Relaxed structures: Zn2Mn3O8

One point defect at a time was put into Zn2Mn3O8: O vacancy (next to 2 Mn and 1 Zn); O vacancy (next to 3 Mn); Zn interstitial. The perfect cell has 26 atoms. Its lattice was held, and the atoms relaxed.

Zn2Mn3O8 (P63mc), spin-polarized, relaxed in PBEsol (Quantum ESPRESSO):
{"group": "P6_3mc", "cell": {"a": 5.726, "c": 9.226}, "sites": [["Mn", "6c", 0.1635, 0.3269, 0.2452], ["O", "2a", 0, 0, 0.3508], ["O", "2b", "1/3", "2/3", 0.1376], ["O", "6c", 0.0366, 0.5183, 0.3629], ["O", "6c", 0.1575, 0.315, 0.6425], ["Zn", "2b", "1/3", "2/3", 0.5329], ["Zn", "2b", "1/3", "2/3", 0.9204]]}

A neutral O vacancy (next to 2 Mn and 1 Zn) in Zn2Mn3O8 (P63mc), 26-atom cell, spin-polarized, relaxed in PBEsol (Quantum ESPRESSO):
25
Lattice="5.7256 0 0 -2.8628 4.9585 0 0 0 9.2259" pbc="T T T"
Zn 2.863 1.654 0.331
O 1.331 0.816 1.303
O 4.395 0.816 1.303
O 0 3.322 1.293
O 2.863 3.408 1.306
Mn 0 1.65 2.28
Mn -1.466 4.187 2.251
Mn 1.466 4.187 2.251
O 0 0.029 3.246
O 0 4.875 3.295
O -1.259 2.615 3.386
O 1.259 2.615 3.386
Zn 2.863 1.732 3.886
Zn 0 3.526 4.794
O 2.863 1.577 5.877
O -1.503 4.134 5.895
O 1.503 4.134 5.895
Mn 2.863 3.27 6.843
Mn 1.461 0.707 6.935
Mn 4.264 0.707 6.935
O 2.863 4.929 7.804
O 1.56 2.341 7.905
O 4.166 2.341 7.905
O 2.863 0.105 8.099
Zn 0 3.22 8.569

A neutral O vacancy (next to 3 Mn) in Zn2Mn3O8 (P63mc), 26-atom cell, spin-polarized, relaxed in PBEsol (Quantum ESPRESSO):
{"group": "P3m1", "cell": {"a": 5.726, "c": 9.226}, "sites": [["Mn", "3d", 0.1636, 0.3271, 0.2447], ["Mn", "3d", 0.3257, 0.1629, 0.7442], ["O", "1a", 0, 0, 0.3505], ["O", "1b", "1/3", "2/3", 0.1374], ["O", "1c", "2/3", "1/3", 0.6341], ["O", "3d", 0.0372, 0.5186, 0.3628], ["O", "3d", 0.1576, 0.3152, 0.647], ["O", "3d", 0.3138, 0.1569, 0.1412], ["O", "3d", 0.5185, 0.037, 0.8639], ["Zn", "1b", "1/3", "2/3", 0.5338], ["Zn", "1b", "1/3", "2/3", 0.9189], ["Zn", "1c", "2/3", "1/3", 0.0312], ["Zn", "1c", "2/3", "1/3", 0.4183]]}

A neutral Zn interstitial in Zn2Mn3O8 (P63mc), 26-atom cell, spin-polarized, relaxed in PBEsol (Quantum ESPRESSO):
27
Lattice="5.7256 0 0 -2.8628 4.9585 0 0 0 9.2259" pbc="T T T"
Zn 2.909 1.68 0.375
O 1.387 0.801 1.221
O 4.432 0.801 1.221
O 0.047 3.333 1.21
O 2.91 3.438 1.221
Mn 0.047 1.675 2.156
Mn -1.388 4.161 2.156
Mn 1.482 4.161 2.156
O 0.047 0.027 3.085
O -1.237 2.591 3.304
O 1.33 2.592 3.304
O 0.047 4.815 3.304
Zn 2.91 1.68 3.882
Zn 0.046 3.332 4.831
Zn 0.044 0.026 4.868
O 2.909 1.68 5.927
O 0.046 1.631 5.951
O -1.428 4.183 5.951
O 1.519 4.183 5.953
Mn 1.485 0.857 6.985
Mn 4.336 0.856 6.989
Mn 2.91 3.327 6.989
O 0.047 0.027 7.91
O 2.909 0.207 8.027
O 1.634 2.416 8.027
O 4.185 2.416 8.027
Zn 0.047 3.333 8.483
